Zr3GeP (Cm)

This crystal was modelled from Zr3GeN (Cmcm) by replacing N by P, then rearranging the P and Ge atoms into a pattern of space group Cm.

How was it computed?
r2SCAN: meta-GGA DFT (our DFT code), gave the structure
HSE06: hybrid DFT (our DFT code), at the r2SCAN geometry
PBEsol: plane-wave DFT (our DFT code), relaxed for itself
PET-OMAD-S: machine-learned potential, relaxed for itself

Computing times, on virtual CPUs of a shared AMD EPYC server
Method | k-points | One run
r2SCAN (our DFT code) | 6×5×5 | 4 min on 2 CPUs
r2SCAN (GPAW) | 6×5×5 | not given
PBEsol (our DFT code) | 6×5×5 | 2 min on 2 CPUs
HSE06 (our DFT code) | 6×5×5 | 3.8 min on 16 CPUs
PET-OMAD-S | n/a | under 1 s on 1 CPU
One run is the wall time to compute the 20-atom cell from scratch, at fixed geometry with those k-points, plus any analysis of its bands, orbitals and charges, which differs between methods.

The formation energy's elemental references include orthorhombic P. HSE06 tends to make a metal's bands too wide and its moments too large, so a GGA is often nearer to measurement. The density of states is a broadened average over interpolated bands, and can be 20% or more from the value at the Fermi level itself.

Where are the atoms?
Monoclinic, Cm (No. 8), with a = 7.424 Å, b = 18.867 Å, c = 6.064 Å, β = 107.9°
P 4b (0.124, 0.1253, 0.996), 4b (0.495, 0.2483, 0.483)
Ge 4b (0.124, 0.3716, 0.997), 2a (0.254, 0, 0.517), 2a (0.752, 0, 0.503)
Zr 2a (0.594, 0, 0.860), 2a (0.089, 0, 0.863), 4b (0.165, 0.2462, 0.164), 4b (0.443, 0.0937, 0.293), 4b (0.454, 0.4071, 0.289), 4b (0.308, 0.3384, 0.703), 4b (0.292, 0.1613, 0.705)

What is known of its stability?
At 0 K, PET-OMAD-S finds no imaginary vibration in a supercell of 80 atoms. In r2SCAN another ordering, of space group Cmcm, lies 109 meV/atom lower.

What does the calculation predict?
Property | r2SCAN | HSE06 | PBEsol | PET-OMAD-S
Formation energy (eV/atom) | −0.962 | n/a | −0.928 | −0.943
Volume per atom (Å³) | 20.20 | n/a | 19.53 | 19.70
Bulk modulus (GPa) | n/a | n/a | n/a | 122
Density of states within 0.4 eV of E_F (states/eV per atom) | 0.58 | 0.48 | 0.59 | n/a

It has no band gap in r2SCAN, and the states at the Fermi level are mainly Zr d. It has none in HSE06 either.